Relaxed structures: Ge3Si

A uniaxial stress strained Ge3Si along [001]. Positive strain is tensile. Indices refer to the conventional cell of the ordered crystal (C2/m). On the cubic axes of the simpler crystal in which Si and Ge aren't told apart, [001] is of the type <211>. The atoms and the rest of the lattice relaxed, so that the only stress is the imposed one.

Ge3Si (C2/m), relaxed in LDA (our DFT code):
{"group": "C2/m", "cell": {"a": 13.038, "b": 3.933, "c": 6.806, "beta": 100.07}, "sites": [["Ge", "4i", 0.0301, 0, 0.3421], ["Ge", "4i", 0.0346, 0.5, 0.8462], ["Ge", "4i", 0.2193, 0, 0.402], ["Si", "4i", 0.2203, 0.5, 0.911]]}

Ge3Si (C2/m), relaxed in PBE (CP2K):
{"group": "C2/m", "cell": {"a": 13.355, "b": 4.025, "c": 6.971, "beta": 100.06}, "sites": [["Ge", "4i", 0.0296, 0, 0.3415], ["Ge", "4i", 0.0354, 0.5, 0.8469], ["Ge", "4i", 0.2192, 0, 0.4011], ["Si", "4i", 0.2208, 0.5, 0.9123]]}

Ge3Si (C2/m), +1% uniaxial strain along [001], relaxed in LDA (our DFT code):
{"group": "C2/m", "cell": {"a": 13.017, "b": 3.923, "c": 6.874, "beta": 100.01}, "sites": [["Ge", "4i", 0.0299, 0, 0.3425], ["Ge", "4i", 0.0344, 0.5, 0.8465], ["Ge", "4i", 0.2195, 0, 0.4017], ["Si", "4i", 0.2205, 0.5, 0.9106]]}

Ge3Si (C2/m), +1% uniaxial strain along [001], relaxed in r2SCAN (our DFT code):
{"group": "C2/m", "cell": {"a": 13.138, "b": 3.959, "c": 6.938, "beta": 100.01}, "sites": [["Ge", "4i", 0.0299, 0, 0.3425], ["Ge", "4i", 0.0345, 0.5, 0.8465], ["Ge", "4i", 0.2195, 0, 0.4016], ["Si", "4i", 0.2205, 0.5, 0.9107]]}

Ge3Si (C2/m), +2% uniaxial strain along [001], relaxed in LDA (our DFT code):
{"group": "C2/m", "cell": {"a": 12.995, "b": 3.914, "c": 6.942, "beta": 99.96}, "sites": [["Ge", "4i", 0.0298, 0, 0.3429], ["Ge", "4i", 0.0342, 0.5, 0.8468], ["Ge", "4i", 0.2197, 0, 0.4014], ["Si", "4i", 0.2206, 0.5, 0.9103]]}

Ge3Si (C2/m), +2% uniaxial strain along [001], relaxed in r2SCAN (our DFT code):
{"group": "C2/m", "cell": {"a": 13.119, "b": 3.951, "c": 7.007, "beta": 99.97}, "sites": [["Ge", "4i", 0.0297, 0, 0.3429], ["Ge", "4i", 0.0343, 0.5, 0.8468], ["Ge", "4i", 0.2196, 0, 0.4014], ["Si", "4i", 0.2206, 0.5, 0.9104]]}

Ge3Si (C2/m), +3% uniaxial strain along [001], relaxed in LDA (our DFT code):
{"group": "C2/m", "cell": {"a": 12.972, "b": 3.906, "c": 7.01, "beta": 99.93}, "sites": [["Ge", "4i", 0.0296, 0, 0.3434], ["Ge", "4i", 0.034, 0.5, 0.8472], ["Ge", "4i", 0.2199, 0, 0.4011], ["Si", "4i", 0.2208, 0.5, 0.91]]}

Ge3Si (C2/m), +3% uniaxial strain along [001], relaxed in r2SCAN (our DFT code):
{"group": "C2/m", "cell": {"a": 13.1, "b": 3.943, "c": 7.076, "beta": 99.95}, "sites": [["Ge", "4i", 0.0296, 0, 0.3432], ["Ge", "4i", 0.0341, 0.5, 0.8471], ["Ge", "4i", 0.2198, 0, 0.4011], ["Si", "4i", 0.2207, 0.5, 0.9102]]}

Ge3Si (C2/m), +3% uniaxial strain along [001], relaxed in PBE (CP2K):
{"group": "C2/m", "cell": {"a": 13.3, "b": 4.001, "c": 7.18, "beta": 99.98}, "sites": [["Ge", "4i", 0.0291, 0, 0.3427], ["Ge", "4i", 0.0348, 0.5, 0.8477], ["Ge", "4i", 0.2197, 0, 0.4002], ["Si", "4i", 0.2211, 0.5, 0.9115]]}

Ge3Si (C2/m), +3% uniaxial strain along [001], other dimensions held, relaxed in LDA (our DFT code):
{"group": "C2/m", "cell": {"a": 13.05, "b": 3.933, "c": 7.01, "beta": 100.36}, "sites": [["Ge", "4i", 0.0296, 0, 0.3433], ["Ge", "4i", 0.0341, 0.5, 0.8472], ["Ge", "4i", 0.2198, 0, 0.4011], ["Si", "4i", 0.2207, 0.5, 0.9101]]}

Ge3Si (C2/m), +3% uniaxial strain along [001], other dimensions held, relaxed in r2SCAN (our DFT code):
{"group": "C2/m", "cell": {"a": 13.17, "b": 3.968, "c": 7.076, "beta": 100.34}, "sites": [["Ge", "4i", 0.0296, 0, 0.3431], ["Ge", "4i", 0.0342, 0.5, 0.8471], ["Ge", "4i", 0.2197, 0, 0.4012], ["Si", "4i", 0.2207, 0.5, 0.9103]]}
